Relaxed structures: CdGeN2

In CdGeN2 at 12 GPa, every N atom was replaced by P or As. Each began in the structure of CdGeN2, and the atoms and the lattice relaxed at 12 GPa within its symmetry.

CdGeN2 (R3m), at 12 GPa, relaxed in LDA (SIESTA):
{"group": "R3m", "cell": {"a": 3.181, "c": 16.882}, "sites": [["Cd", "3a", 0, 0, 0.0032], ["Ge", "3a", 0, 0, 0.5064], ["N", "3a", 0, 0, 0.1315], ["N", "3a", 0, 0, 0.609]]}

CdGeP2 (R3m), at 12 GPa, relaxed in PBEsol (GPAW):
{"group": "R3m", "cell": {"a": 3.807, "c": 19.022}, "sites": [["Cd", "3a", 0, 0, 0.9989], ["Ge", "3a", 0, 0, 0.5049], ["P", "3a", 0, 0, 0.126], ["P", "3a", 0, 0, 0.6202]]}

CdGeP2 (R3m), at 12 GPa, relaxed in LDA (SIESTA):
{"group": "R3m", "cell": {"a": 3.806, "c": 18.824}, "sites": [["Cd", "3a", 0, 0, 0.9979], ["Ge", "3a", 0, 0, 0.5051], ["P", "3a", 0, 0, 0.1257], ["P", "3a", 0, 0, 0.6213]]}

CdGeAs2 (R3m), at 12 GPa, relaxed in PBEsol (GPAW):
{"group": "R3m", "cell": {"a": 3.956, "c": 19.55}, "sites": [["As", "3a", 0, 0, 0.1257], ["As", "3a", 0, 0, 0.6218], ["Cd", "3a", 0, 0, 0.998], ["Ge", "3a", 0, 0, 0.5045]]}

CdGeAs2 (R3m), at 12 GPa, relaxed in LDA (SIESTA):
{"group": "R3m", "cell": {"a": 3.966, "c": 19.309}, "sites": [["As", "3a", 0, 0, 0.1254], ["As", "3a", 0, 0, 0.6233], ["Cd", "3a", 0, 0, 0.9965], ["Ge", "3a", 0, 0, 0.5047]]}
